Relaxed structures: NbAs2

In NbAs2, every As atom was replaced by Si or P. Each began in the structure of NbAs2, and the atoms and the lattice relaxed within its symmetry.

NbAs2 (I4/mmm), relaxed in r2SCAN (GPAW):
{"group": "I4/mmm", "cell": {"a": 3.431, "c": 8.526}, "sites": [["As", "4e", 0, 0, 0.3389], ["Nb", "2a", 0, 0, 0]]}

NbAs2 (I4/mmm), relaxed in vdW-DF (SIESTA):
{"group": "I4/mmm", "cell": {"a": 3.512, "c": 8.96}, "sites": [["As", "4e", 0, 0, 0.345], ["Nb", "2a", 0, 0, 0]]}

NbSi2 (I4/mmm), relaxed in PBEsol (GPAW):
{"group": "I4/mmm", "cell": {"a": 3.257, "c": 8.202}, "sites": [["Nb", "2a", 0, 0, 0], ["Si", "4e", 0, 0, 0.3317]]}

NbSi2 (I4/mmm), relaxed in vdW-DF (SIESTA):
{"group": "I4/mmm", "cell": {"a": 3.334, "c": 8.333}, "sites": [["Nb", "2a", 0, 0, 0], ["Si", "4e", 0, 0, 0.333]]}

NbP2 (I4/mmm), relaxed in PBEsol (GPAW):
{"group": "I4/mmm", "cell": {"a": 3.238, "c": 7.995}, "sites": [["Nb", "2a", 0, 0, 0], ["P", "4e", 0, 0, 0.3333]]}

NbP2 (I4/mmm), relaxed in r2SCAN (GPAW):
{"group": "I4/mmm", "cell": {"a": 3.275, "c": 8.049}, "sites": [["Nb", "2a", 0, 0, 0], ["P", "4e", 0, 0, 0.3343]]}

NbP2 (I4/mmm), relaxed in vdW-DF (SIESTA):
{"group": "I4/mmm", "cell": {"a": 3.345, "c": 8.205}, "sites": [["Nb", "2a", 0, 0, 0], ["P", "4e", 0, 0, 0.3367]]}

NbP2 (I4/mmm), held on the lattice of NbAs2, relaxed in PBEsol (GPAW):
{"group": "I4/mmm", "cell": {"a": 3.398, "c": 8.472}, "sites": [["Nb", "2a", 0, 0, 0], ["P", "4e", 0, 0, 0.3414]]}

NbP2 (I4/mmm), held on the lattice of NbAs2, relaxed in vdW-DF (SIESTA):
{"group": "I4/mmm", "cell": {"a": 3.512, "c": 8.959}, "sites": [["Nb", "2a", 0, 0, 0], ["P", "4e", 0, 0, 0.362]]}
